Computed properties of BaZnAsI (R-3m)

This crystal was derived from CaZnAsI (R-3m) by replacing Ca by Ba.

Method
HSE06+D3: hybrid DFT (VASP), gave the structure
r2SCAN+D3(BJ): meta-GGA DFT (our DFT code), relaxed for itself
PET-OMat-S+D3(BJ): machine-learned potential, relaxed for itself

Computing times, on virtual CPUs of a shared AMD EPYC server
Method | k-points | One run
HSE06+D3 (VASP) | 3×3×3 | not given
r2SCAN+D3(BJ) (our DFT code) | 6×6×6 | 75 s on 1 CPU
r2SCAN+rVV10 (VASP) | 6×6×6 | not given
mTASK (VASP) | 6×6×6 | not given
r2SCAN0 (our DFT code) | 4×4×4 | 3.3 min on 4 CPUs
PET-OMat-S+D3(BJ) | n/a | under 1 s on 1 CPU
One run is the wall time to compute the 8-atom cell from scratch, at fixed geometry with those k-points, plus any analysis of its bands, orbitals and charges, which differs between methods. Semilocal runs correct the energies, forces and stresses of HSE06+D3 (VASP) for a coarse k-mesh, and a single run's time leaves them out.

Spin-orbit coupling is left out of the properties listed below, though the crystal holds I. The formation energy's elemental references include the I2 molecule. HSE06+D3 (VASP): In tests on layered crystals, this functional mostly had a layer's own lattice within 1%, but put the layers 2 to 3% too far apart. The HSE06+D3 k-mesh is coarse, which can put its gap about 0.1 eV off.

Structure
The crystal is trigonal (R-3m). Its primitive cell in JSON:
{"lattice_angstrom": [[-2.2189, 3.8432, 0.0], [2.2189, 3.8432, 0.0], [-2.2189, -1.2811, -15.3576]], "species": ["Ba", "Ba", "Zn", "Zn", "As", "As", "I", "I"], "fractional": [[0.0804, 0.8392, 0.7589], [0.9196, 0.1608, 0.2411], [0.313, 0.3739, 0.0609], [0.687, 0.6261, 0.9391], [0.3686, 0.2628, 0.8942], [0.6314, 0.7372, 0.1058], [0.2062, 0.5877, 0.3815], [0.7938, 0.4123, 0.6185]]}

Stability
At 0 K, HSE06+D3 finds no imaginary vibration at the zone centre.

Properties
Method | Band gap (eV) | Formation energy (eV/atom) | Volume per atom (Å³) | Bulk modulus (GPa)
HSE06+D3 | 1.04 | n/a | 32.74 | n/a
r2SCAN+D3(BJ) | 0.57 | −1.271 | 32.29 | n/a
PET-OMat-S+D3(BJ) | n/a | −1.090 | 32.16 | 24

In HSE06+D3 the gap is nearly direct; the valence edge is mainly As p; the conduction edge is mainly Zn s. r2SCAN0 typically makes a semiconductor's gap 0.7 eV too wide. The hybrid r2SCAN0 in our DFT code disagrees on the band gap, giving 1.84 eV. rVV10 in our DFT code disagrees on the band gap, giving 0.07 eV.